Relaxed structures: Na3AuO2

Films of Na3AuO2 with (100) faces were cut to different thicknesses. Each has the bulk's composition, and bare surfaces. The in-plane lattice was held at the bulk's, and all atoms relaxed.

Na3AuO2 (P42/mnm), relaxed in r2SCAN+D3(BJ)-ATM:
{"group": "P4_2/mnm", "cell": {"a": 9.609, "c": 4.535}, "sites": [["Au", "4g", 0.1669, 0.8331, 0], ["Na", "4f", 0.1578, 0.1578, 0], ["Na", "8i", 0.0135, 0.6511, 0.5], ["O", "8i", 0.0159, 0.6896, 0]]}

The (100) surface of Na3AuO2 (P42/mnm), 4.8 Å film, relaxed in HSE06:
12
Lattice="9.7067 0 0 0 4.5739 0 0 0 17.5505" pbc="T T F"
Na 3.185 2.287 6.361
O 2.874 0 6.777
Na 5.002 0 7.387
O 5.171 2.287 7.726
Au 1.656 0 8.329
Na 8.345 0 8.379
Na 3.491 2.287 9.171
Au 6.509 2.287 9.222
O 0.318 0 9.825
Na 0.149 2.287 10.163
O 7.727 2.287 10.773
Na 8.038 0 11.189

The (100) surface of Na3AuO2 (P42/mnm), 4.8 Å film, relaxed in PBEsol:
12
Lattice="9.6607 0 0 0 4.5827 0 0 0 17.5505" pbc="T T F"
Na 3.15 2.291 6.396
O 2.867 0 6.767
Na 4.983 0 7.449
O 5.137 2.291 7.739
Au 1.661 0 8.327
Na 8.31 0 8.313
Na 3.479 2.291 9.238
Au 6.492 2.291 9.223
O 0.306 0 9.811
Na 0.153 2.291 10.102
O 7.698 2.291 10.783
Na 7.98 0 11.155

The (100) surface of Na3AuO2 (P42/mnm), 4.8 Å film, relaxed in r2SCAN:
12
Lattice="9.6586 0 0 0 4.5683 0 0 0 17.5505" pbc="T T F"
Na 3.159 2.284 6.381
O 2.862 0 6.774
Na 4.988 0 7.413
O 5.13 2.284 7.712
Au 1.655 0 8.342
Na 8.309 0 8.341
Na 3.48 2.284 9.21
Au 6.485 2.284 9.209
O 0.3 0 9.839
Na 0.158 2.284 10.138
O 7.691 2.284 10.777
Na 7.988 0 11.169

The (100) surface of Na3AuO2 (P42/mnm), 4.8 Å film, relaxed in r2SCAN+D3(BJ)-ATM:
12
Lattice="9.6095 0 0 0 4.5402 0 0 0 17.5505" pbc="T T F"
Na 3.134 2.27 6.376
O 2.841 0 6.763
Na 4.968 0 7.399
O 5.11 2.27 7.704
Au 1.648 0 8.34
Na 8.269 0 8.343
Na 3.464 2.27 9.207
Au 6.453 2.27 9.21
O 0.305 0 9.847
Na 0.163 2.27 10.151
O 7.646 2.27 10.788
Na 7.939 0 11.174

The (100) surface of Na3AuO2 (P42/mnm), 9.7 Å film, relaxed in HSE06:
24
Lattice="9.7067 0 0 0 4.5739 0 0 0 22.3808" pbc="T T F"
Na 3.201 2.287 6.399
O 2.917 0 6.59
Na 4.78 0 7.738
Au 1.529 0 7.981
Na 8.017 0 8.126
O 5.076 2.287 8.115
O 0.061 0 9.37
Au 6.469 2.287 9.534
Na 3.295 2.287 9.557
Na 0.097 2.287 9.753
O 7.782 2.287 11.044
Na 1.468 0 11.219
Na 8.239 0 11.162
O 1.924 2.287 11.337
Na 9.61 2.287 12.628
Au 3.238 2.287 12.847
Na 6.411 2.287 12.824
O 9.646 0 13.011
Na 1.689 0 14.255
O 4.63 2.287 14.266
Au 8.177 0 14.4
Na 4.927 0 14.643
O 6.79 0 15.791
Na 6.505 2.287 15.982

The (100) surface of Na3AuO2 (P42/mnm), 9.7 Å film, relaxed in PBEsol:
24
Lattice="9.6607 0 0 0 4.5827 0 0 0 22.3808" pbc="T T F"
Na 3.185 2.291 6.447
O 2.925 0 6.613
Na 4.784 0 7.787
Au 1.556 0 8.022
Na 8.013 0 8.101
O 5.06 2.291 8.097
O 0.078 0 9.398
Au 6.459 2.291 9.512
Na 3.309 2.291 9.597
Na 0.119 2.291 9.74
O 7.762 2.291 11.028
Na 8.176 0 11.14
Na 1.485 0 11.241
O 1.898 2.291 11.353
Na 9.541 2.291 12.64
Na 6.352 2.291 12.784
Au 3.202 2.291 12.869
O 9.583 0 12.983
Na 1.648 0 14.28
O 4.6 2.291 14.283
Au 8.105 0 14.359
Na 4.876 0 14.594
O 6.736 0 15.767
Na 6.476 2.291 15.934

The (100) surface of Na3AuO2 (P42/mnm), 9.7 Å film, relaxed in r2SCAN:
24
Lattice="9.6586 0 0 0 4.5683 0 0 0 22.3808" pbc="T T F"
Na 3.217 2.284 6.44
O 2.934 0 6.614
Na 4.784 0 7.791
Au 1.555 0 8.023
Na 8.004 0 8.098
O 5.054 2.284 8.098
O 0.063 0 9.4
Au 6.454 2.284 9.527
Na 3.292 2.284 9.574
Na 0.114 2.284 9.754
O 7.763 2.284 11.048
Na 8.184 0 11.147
Na 1.475 0 11.234
O 1.895 2.284 11.333
Na 9.545 2.284 12.627
Na 6.367 2.284 12.806
Au 3.205 2.284 12.854
O 9.596 0 12.981
Na 1.654 0 14.283
O 4.605 2.284 14.282
Au 8.103 0 14.358
Na 4.874 0 14.59
O 6.725 0 15.767
Na 6.442 2.284 15.941

The (100) surface of Na3AuO2 (P42/mnm), 9.7 Å film, relaxed in r2SCAN+D3(BJ)-ATM:
24
Lattice="9.6095 0 0 0 4.5402 0 0 0 22.3808" pbc="T T F"
Na 3.202 2.27 6.443
O 2.916 0 6.62
Na 4.76 0 7.803
Au 1.54 0 8.031
Na 7.945 0 8.101
O 5.037 2.27 8.096
O 0.048 0 9.405
Au 6.418 2.27 9.542
Na 3.276 2.27 9.566
Na 0.105 2.27 9.758
O 7.721 2.27 11.064
Na 1.473 0 11.227
Na 8.137 0 11.154
O 1.889 2.27 11.316
Na 9.504 2.27 12.623
Au 3.191 2.27 12.839
Na 6.333 2.27 12.815
O 9.561 0 12.976
Na 1.665 0 14.28
O 4.572 2.27 14.285
Au 8.069 0 14.35
Na 4.85 0 14.577
O 6.693 0 15.761
Na 6.407 2.27 15.938

The (100) surface of Na3AuO2 (P42/mnm), 14.5 Å film, relaxed in HSE06:
36
Lattice="9.7067 0 0 0 4.5739 0 0 0 27.2111" pbc="T T F"
Na 3.244 2.287 6.384
O 2.958 0 6.572
Na 4.822 0 7.722
Au 1.58 0 7.971
Na 8.096 0 8.099
O 5.108 2.287 8.1
O 0.124 0 9.372
Na 3.325 2.287 9.548
Au 6.519 2.287 9.497
Na 0.161 2.287 9.735
O 7.846 2.287 10.999
Na 8.29 0 11.12
Na 1.505 0 11.273
O 1.927 2.287 11.319
Na 9.644 2.287 12.622
Na 6.435 2.287 12.721
Au 3.299 2.287 12.766
O 9.59 0 13.054
O 4.737 2.287 14.157
Au 8.153 0 14.445
Na 1.582 0 14.491
Na 4.79 0 14.589
O 6.78 0 15.892
Na 6.358 2.287 15.938
Na 3.437 2.287 16.091
O 2.993 0 16.212
Na 5.014 0 17.476
Au 1.666 0 17.714
Na 8.178 0 17.663
O 4.977 2.287 17.839
O 0.255 0 19.111
Na 3.243 2.287 19.112
Au 6.433 2.287 19.24
Na 9.675 2.287 19.489
O 7.812 2.287 20.64
Na 8.097 0 20.827

The (100) surface of Na3AuO2 (P42/mnm), 14.5 Å film, relaxed in PBEsol:
36
Lattice="9.6607 0 0 0 4.5827 0 0 0 27.2111" pbc="T T F"
Na 3.221 2.291 6.445
O 2.961 0 6.609
Na 4.82 0 7.786
Au 1.598 0 8.024
Na 8.081 0 8.087
O 5.088 2.291 8.097
O 0.13 0 9.41
Au 6.502 2.291 9.492
Na 3.33 2.291 9.598
Na 0.172 2.291 9.732
O 7.819 2.291 11
Na 8.219 0 11.112
Na 1.512 0 11.304
O 1.891 2.291 11.343
Na 9.571 2.291 12.646
Na 6.371 2.291 12.7
Au 3.255 2.291 12.795
O 9.528 0 13.035
O 4.698 2.291 14.176
Au 8.085 0 14.416
Na 1.541 0 14.511
Na 4.741 0 14.565
O 6.722 0 15.868
Na 6.342 2.291 15.907
Na 3.389 2.291 16.099
O 2.989 0 16.211
Na 5.003 0 17.479
Na 8.161 0 17.613
Au 1.672 0 17.719
O 4.961 2.291 17.801
O 0.258 0 19.114
Na 3.251 2.291 19.124
Au 6.429 2.291 19.187
Na 9.651 2.291 19.425
O 7.791 2.291 20.602
Na 8.052 0 20.766

The (100) surface of Na3AuO2 (P42/mnm), 14.5 Å film, relaxed in r2SCAN:
36
Lattice="9.6586 0 0 0 4.5683 0 0 0 27.2111" pbc="T T F"
Na 3.251 2.284 6.442
O 2.969 0 6.61
Na 4.817 0 7.793
Au 1.597 0 8.026
Na 8.073 0 8.084
O 5.077 2.284 8.102
O 0.115 0 9.413
Au 6.496 2.284 9.507
Na 3.314 2.284 9.586
Na 0.165 2.284 9.746
O 7.82 2.284 11.019
Na 8.224 0 11.118
Na 1.497 0 11.298
O 1.888 2.284 11.332
Na 9.572 2.284 12.635
Na 6.384 2.284 12.72
Au 3.259 2.284 12.789
O 9.537 0 13.031
O 4.708 2.284 14.18
Au 8.089 0 14.422
Na 1.555 0 14.492
Na 4.743 0 14.576
O 6.717 0 15.879
Na 6.327 2.284 15.913
Na 3.395 2.284 16.093
O 2.991 0 16.192
Na 4.995 0 17.465
Na 8.143 0 17.625
Au 1.666 0 17.704
O 4.944 2.284 17.798
O 0.247 0 19.109
Na 3.244 2.284 19.127
Au 6.426 2.284 19.185
Na 9.646 2.284 19.418
O 7.798 2.284 20.601
Na 8.08 0 20.769

The (100) surface of Na3AuO2 (P42/mnm), 14.5 Å film, relaxed in r2SCAN+D3(BJ)-ATM:
36
Lattice="9.6095 0 0 0 4.5402 0 0 0 27.2111" pbc="T T F"
Na 3.237 2.27 6.455
O 2.953 0 6.623
Na 4.792 0 7.817
Au 1.585 0 8.042
Na 8.016 0 8.095
O 5.057 2.27 8.113
O 0.103 0 9.425
Au 6.461 2.27 9.531
Na 3.299 2.27 9.594
Na 0.159 2.27 9.759
O 7.782 2.27 11.041
Na 8.175 0 11.13
Na 1.493 0 11.299
O 1.88 2.27 11.333
Na 9.529 2.27 12.641
Na 6.364 2.27 12.739
Au 3.248 2.27 12.79
O 9.495 0 13.028
O 4.69 2.27 14.183
Au 8.053 0 14.421
Na 1.559 0 14.472
Na 4.725 0 14.57
O 6.685 0 15.878
Na 6.297 2.27 15.912
Na 3.37 2.27 16.081
O 2.977 0 16.17
Na 4.964 0 17.452
Na 8.104 0 17.617
Au 1.656 0 17.68
O 4.908 2.27 17.786
O 0.252 0 19.098
Na 3.211 2.27 19.116
Au 6.39 2.27 19.169
Na 9.596 2.27 19.394
O 7.758 2.27 20.588
Na 8.042 0 20.757
